Relaxed structures: Ca2PdAu3In2

In Ca2PdAu3In2, one Ca atom in 8 (14-fold site) was replaced by Na, Sr or Ba. All runs used one cell of 32 atoms, in which the atoms and the lattice relaxed.

Ca2PdAu3In2 (P3m1), relaxed in HSE12s:
{"group": "P3m1", "cell": {"a": 4.725, "c": 9.156}, "sites": [["Au", "1a", 0, 0, 0.6564], ["Au", "1b", "1/3", "2/3", 0.1654], ["Au", "1b", "1/3", "2/3", 0.842], ["Ca", "1a", 0, 0, 0.0012], ["Ca", "1b", "1/3", "2/3", 0.4976], ["In", "1c", "2/3", "1/3", 0.2634], ["In", "1c", "2/3", "1/3", 0.7449], ["Pd", "1a", 0, 0, 0.3273]]}

Na substituting for Ca (14-fold site) in Ca2PdAu3In2 (P3m1), 1 in 8, relaxed in r2SCAN:
{"group": "P3m1", "cell": {"a": 9.388, "c": 9.085}, "sites": [["Au", "1b", "1/3", "2/3", 0.158], ["Au", "1b", "1/3", "2/3", 0.8281], ["Au", "1c", "2/3", "1/3", 0.3485], ["Au", "3d", 0.1665, 0.333, 0.3503], ["Au", "3d", 0.3343, 0.1671, 0.8347], ["Au", "3d", 0.3348, 0.1674, 0.1549], ["Ca", "1c", "2/3", "1/3", 0.999], ["Ca", "3d", 0.1678, 0.3355, 0.0001], ["Ca", "3d", 0.3324, 0.1662, 0.5018], ["In", "1a", 0, 0, 0.2542], ["In", "1a", 0, 0, 0.7356], ["In", "3d", 0.0019, 0.501, 0.7311], ["In", "3d", 0.0024, 0.5012, 0.2589], ["Na", "1b", "1/3", "2/3", 0.5003], ["Pd", "1c", "2/3", "1/3", 0.6706], ["Pd", "3d", 0.1656, 0.3312, 0.6726]]}

Na substituting for Ca (14-fold site) in Ca2PdAu3In2 (P3m1), 1 in 8, relaxed in PBEsol:
{"group": "P3m1", "cell": {"a": 9.33, "c": 8.952}, "sites": [["Au", "1b", "1/3", "2/3", 0.1585], ["Au", "1b", "1/3", "2/3", 0.83], ["Au", "1c", "2/3", "1/3", 0.3475], ["Au", "3d", 0.1665, 0.3329, 0.3486], ["Au", "3d", 0.3343, 0.1671, 0.8354], ["Au", "3d", 0.3348, 0.1674, 0.1565], ["Ca", "1c", "2/3", "1/3", 0.9991], ["Ca", "3d", 0.1676, 0.3353, 0.9999], ["Ca", "3d", 0.3321, 0.166, 0.502], ["In", "1a", 0, 0, 0.2541], ["In", "1a", 0, 0, 0.7357], ["In", "3d", 0.0019, 0.501, 0.7303], ["In", "3d", 0.0022, 0.5011, 0.2595], ["Na", "1b", "1/3", "2/3", 0.5004], ["Pd", "1c", "2/3", "1/3", 0.67], ["Pd", "3d", 0.1656, 0.3313, 0.6717]]}

Na substituting for Ca (14-fold site) in Ca2PdAu3In2 (P3m1), 1 in 8, relaxed in HSE12s:
{"group": "P3m1", "cell": {"a": 9.451, "c": 9.108}, "sites": [["Au", "1a", 0, 0, 0.3442], ["Au", "1c", "2/3", "1/3", 0.1632], ["Au", "1c", "2/3", "1/3", 0.8275], ["Au", "3d", 0.0001, 0.5001, 0.3437], ["Au", "3d", 0.166, 0.3321, 0.1571], ["Au", "3d", 0.1663, 0.3326, 0.8348], ["Ca", "1a", 0, 0, 0.9982], ["Ca", "3d", 0.1673, 0.3347, 0.5022], ["Ca", "3d", 0.5013, 0.0026, 0.9994], ["In", "1b", "1/3", "2/3", 0.2557], ["In", "1b", "1/3", "2/3", 0.7365], ["In", "3d", 0.3348, 0.1674, 0.2597], ["In", "3d", 0.335, 0.1675, 0.7319], ["Na", "1c", "2/3", "1/3", 0.5012], ["Pd", "1a", 0, 0, 0.6714], ["Pd", "3d", 0.0025, 0.5012, 0.6744]]}

Na substituting for Ca (14-fold site) in Ca2PdAu3In2 (P3m1), 1 in 8, relaxed in HSE06:
{"group": "P3m1", "cell": {"a": 9.444, "c": 9.095}, "sites": [["Au", "1a", 0, 0, 0.3449], ["Au", "1c", "2/3", "1/3", 0.1622], ["Au", "1c", "2/3", "1/3", 0.8281], ["Au", "3d", 0.0002, 0.5001, 0.3447], ["Au", "3d", 0.166, 0.332, 0.1568], ["Au", "3d", 0.1663, 0.3325, 0.8351], ["Ca", "1a", 0, 0, 0.9984], ["Ca", "3d", 0.1673, 0.3346, 0.5021], ["Ca", "3d", 0.5012, 0.0024, 0.9996], ["In", "1b", "1/3", "2/3", 0.2557], ["In", "1b", "1/3", "2/3", 0.736], ["In", "3d", 0.335, 0.1675, 0.2597], ["In", "3d", 0.335, 0.1675, 0.7314], ["Na", "1c", "2/3", "1/3", 0.501], ["Pd", "1a", 0, 0, 0.6709], ["Pd", "3d", 0.0024, 0.5012, 0.6739]]}

Sr substituting for Ca (14-fold site) in Ca2PdAu3In2 (P3m1), 1 in 8, relaxed in r2SCAN:
{"group": "P3m1", "cell": {"a": 9.411, "c": 9.194}, "sites": [["Au", "1a", 0, 0, 0.3488], ["Au", "1c", "2/3", "1/3", 0.1534], ["Au", "1c", "2/3", "1/3", 0.8391], ["Au", "3d", 0.0063, 0.5031, 0.3441], ["Au", "3d", 0.1661, 0.3322, 0.1547], ["Au", "3d", 0.1665, 0.333, 0.8342], ["Ca", "1a", 0, 0, 0.9992], ["Ca", "3d", 0.0016, 0.5008, 0.9998], ["Ca", "3d", 0.1663, 0.3325, 0.502], ["In", "1b", "1/3", "2/3", 0.2513], ["In", "1b", "1/3", "2/3", 0.7352], ["In", "3d", 0.3321, 0.1661, 0.7408], ["In", "3d", 0.3325, 0.1662, 0.2505], ["Pd", "1a", 0, 0, 0.6712], ["Pd", "3d", 0.0032, 0.5016, 0.6763], ["Sr", "1c", "2/3", "1/3", 0.5019]]}

Sr substituting for Ca (14-fold site) in Ca2PdAu3In2 (P3m1), 1 in 8, relaxed in PBEsol:
{"group": "P3m1", "cell": {"a": 9.353, "c": 9.052}, "sites": [["Au", "1b", "1/3", "2/3", 0.1548], ["Au", "1b", "1/3", "2/3", 0.8397], ["Au", "1c", "2/3", "1/3", 0.3468], ["Au", "3d", 0.1639, 0.3277, 0.3437], ["Au", "3d", 0.3335, 0.1667, 0.8351], ["Au", "3d", 0.3342, 0.1671, 0.1563], ["Ca", "1c", "2/3", "1/3", 0.9992], ["Ca", "3d", 0.1658, 0.3316, 0.9997], ["Ca", "3d", 0.3346, 0.1673, 0.502], ["In", "1a", 0, 0, 0.2522], ["In", "1a", 0, 0, 0.7342], ["In", "3d", 0.5002, 0.0004, 0.251], ["In", "3d", 0.5005, 0.001, 0.7403], ["Pd", "1c", "2/3", "1/3", 0.6705], ["Pd", "3d", 0.1652, 0.3303, 0.6745], ["Sr", "1b", "1/3", "2/3", 0.5021]]}

Sr substituting for Ca (14-fold site) in Ca2PdAu3In2 (P3m1), 1 in 8, relaxed in HSE12s:
{"group": "P3m1", "cell": {"a": 9.468, "c": 9.233}, "sites": [["Au", "1b", "1/3", "2/3", 0.1566], ["Au", "1b", "1/3", "2/3", 0.8394], ["Au", "1c", "2/3", "1/3", 0.3429], ["Au", "3d", 0.1643, 0.3287, 0.3372], ["Au", "3d", 0.3336, 0.1668, 0.8338], ["Au", "3d", 0.3341, 0.167, 0.1573], ["Ca", "1c", "2/3", "1/3", 0.9988], ["Ca", "3d", 0.1657, 0.3314, 0.999], ["Ca", "3d", 0.3343, 0.1671, 0.5021], ["In", "1a", 0, 0, 0.254], ["In", "1a", 0, 0, 0.7352], ["In", "3d", 0.5005, 0.001, 0.2509], ["In", "3d", 0.5007, 0.0014, 0.7424], ["Pd", "1c", "2/3", "1/3", 0.6731], ["Pd", "3d", 0.1653, 0.3306, 0.6786], ["Sr", "1b", "1/3", "2/3", 0.5031]]}

Sr substituting for Ca (14-fold site) in Ca2PdAu3In2 (P3m1), 1 in 8, relaxed in HSE06:
{"group": "P3m1", "cell": {"a": 9.462, "c": 9.216}, "sites": [["Au", "1a", 0, 0, 0.3438], ["Au", "1c", "2/3", "1/3", 0.1562], ["Au", "1c", "2/3", "1/3", 0.8396], ["Au", "3d", 0.0049, 0.5024, 0.3384], ["Au", "3d", 0.1663, 0.3325, 0.157], ["Au", "3d", 0.1665, 0.3331, 0.8343], ["Ca", "1a", 0, 0, 0.999], ["Ca", "3d", 0.0019, 0.501, 0.9993], ["Ca", "3d", 0.1662, 0.3324, 0.502], ["In", "1b", "1/3", "2/3", 0.2538], ["In", "1b", "1/3", "2/3", 0.7347], ["In", "3d", 0.332, 0.166, 0.7419], ["In", "3d", 0.3323, 0.1662, 0.251], ["Pd", "1a", 0, 0, 0.6722], ["Pd", "3d", 0.0029, 0.5014, 0.678], ["Sr", "1c", "2/3", "1/3", 0.5028]]}

Ba substituting for Ca (14-fold site) in Ca2PdAu3In2 (P3m1), 1 in 8, relaxed in r2SCAN:
{"group": "P3m1", "cell": {"a": 9.427, "c": 9.303}, "sites": [["Au", "1b", "1/3", "2/3", 0.152], ["Au", "1b", "1/3", "2/3", 0.8435], ["Au", "1c", "2/3", "1/3", 0.3512], ["Au", "3d", 0.1612, 0.3224, 0.3371], ["Au", "3d", 0.3339, 0.1669, 0.8335], ["Au", "3d", 0.3357, 0.1678, 0.1531], ["Ba", "1b", "1/3", "2/3", 0.503], ["Ca", "1c", "2/3", "1/3", 0.9986], ["Ca", "3d", 0.1653, 0.3306, 0.0001], ["Ca", "3d", 0.3332, 0.1666, 0.5019], ["In", "1a", 0, 0, 0.2473], ["In", "1a", 0, 0, 0.7348], ["In", "3d", 0.5016, 0.0032, 0.2467], ["In", "3d", 0.5018, 0.0037, 0.7463], ["Pd", "1c", "2/3", "1/3", 0.6698], ["Pd", "3d", 0.1642, 0.3283, 0.6836]]}

Ba substituting for Ca (14-fold site) in Ca2PdAu3In2 (P3m1), 1 in 8, relaxed in PBEsol:
{"group": "P3m1", "cell": {"a": 9.367, "c": 9.131}, "sites": [["Au", "1b", "1/3", "2/3", 0.1539], ["Au", "1b", "1/3", "2/3", 0.8437], ["Au", "1c", "2/3", "1/3", 0.3475], ["Au", "3d", 0.1618, 0.3236, 0.3387], ["Au", "3d", 0.3333, 0.1667, 0.8346], ["Au", "3d", 0.335, 0.1675, 0.1554], ["Ba", "1b", "1/3", "2/3", 0.5035], ["Ca", "1c", "2/3", "1/3", 0.9989], ["Ca", "3d", 0.165, 0.33, 0.9999], ["Ca", "3d", 0.3352, 0.1676, 0.5019], ["In", "1a", 0, 0, 0.2495], ["In", "1a", 0, 0, 0.7322], ["In", "3d", 0.501, 0.002, 0.2467], ["In", "3d", 0.5015, 0.003, 0.7465], ["Pd", "1c", "2/3", "1/3", 0.6698], ["Pd", "3d", 0.1644, 0.3288, 0.6791]]}

Ba substituting for Ca (14-fold site) in Ca2PdAu3In2 (P3m1), 1 in 8, relaxed in HSE12s:
{"group": "P3m1", "cell": {"a": 9.481, "c": 9.351}, "sites": [["Au", "1b", "1/3", "2/3", 0.1555], ["Au", "1b", "1/3", "2/3", 0.8444], ["Au", "1c", "2/3", "1/3", 0.3454], ["Au", "3d", 0.1628, 0.3255, 0.3287], ["Au", "3d", 0.3337, 0.1668, 0.8325], ["Au", "3d", 0.335, 0.1675, 0.1559], ["Ba", "1b", "1/3", "2/3", 0.5048], ["Ca", "1c", "2/3", "1/3", 0.9986], ["Ca", "3d", 0.1648, 0.3296, 0.999], ["Ca", "3d", 0.3337, 0.1668, 0.5018], ["In", "1a", 0, 0, 0.2521], ["In", "1a", 0, 0, 0.7338], ["In", "3d", 0.5016, 0.0033, 0.247], ["In", "3d", 0.5019, 0.0037, 0.7484], ["Pd", "1c", "2/3", "1/3", 0.6722], ["Pd", "3d", 0.1646, 0.3293, 0.6867]]}

Ba substituting for Ca (14-fold site) in Ca2PdAu3In2 (P3m1), 1 in 8, relaxed in HSE06:
{"group": "P3m1", "cell": {"a": 9.475, "c": 9.328}, "sites": [["Au", "1b", "1/3", "2/3", 0.1554], ["Au", "1b", "1/3", "2/3", 0.8442], ["Au", "1c", "2/3", "1/3", 0.3464], ["Au", "3d", 0.1626, 0.3252, 0.3304], ["Au", "3d", 0.3338, 0.1669, 0.8331], ["Au", "3d", 0.3351, 0.1675, 0.1556], ["Ba", "1b", "1/3", "2/3", 0.5045], ["Ca", "1c", "2/3", "1/3", 0.9988], ["Ca", "3d", 0.1648, 0.3296, 0.9993], ["Ca", "3d", 0.3338, 0.1669, 0.5017], ["In", "1a", 0, 0, 0.2519], ["In", "1a", 0, 0, 0.7331], ["In", "3d", 0.5016, 0.0032, 0.2469], ["In", "3d", 0.5019, 0.0037, 0.748], ["Pd", "1c", "2/3", "1/3", 0.6712], ["Pd", "3d", 0.1646, 0.3292, 0.6856]]}
